Relaxed structures: SnSe

Biaxial strain was applied to SnSe in the (100) plane. Positive strain is tensile. The atoms and the rest of the lattice relaxed, so that the only stress is the imposed one.

SnSe (Pnma), -0.8% biaxial strain in the (100) plane, relaxed in rev-vdW-DF2 (VASP):
{"group": "Pnma", "cell": {"a": 11.731, "b": 4.164, "c": 4.426}, "sites": [["Se", "4c", 0.1447, 0.25, 0.5246], ["Sn", "4c", 0.1198, 0.75, 0.0993]]}

SnSe (Pnma), -1.6% biaxial strain in the (100) plane, relaxed in rev-vdW-DF2 (VASP):
{"group": "Pnma", "cell": {"a": 11.773, "b": 4.131, "c": 4.391}, "sites": [["Se", "4c", 0.1453, 0.25, 0.5269], ["Sn", "4c", 0.1195, 0.75, 0.0957]]}

SnSe (Pnma), -2.4% biaxial strain in the (100) plane, relaxed in rev-vdW-DF2 (VASP):
{"group": "Pnma", "cell": {"a": 11.817, "b": 4.097, "c": 4.355}, "sites": [["Se", "4c", 0.146, 0.25, 0.5287], ["Sn", "4c", 0.1192, 0.75, 0.0917]]}

SnSe (Pnma), -2.4% biaxial strain in the (100) plane, other dimensions held, relaxed in rev-vdW-DF2 (VASP):
{"group": "Pnma", "cell": {"a": 11.69, "b": 4.097, "c": 4.355}, "sites": [["Se", "4c", 0.1451, 0.25, 0.5272], ["Sn", "4c", 0.1181, 0.75, 0.0912]]}
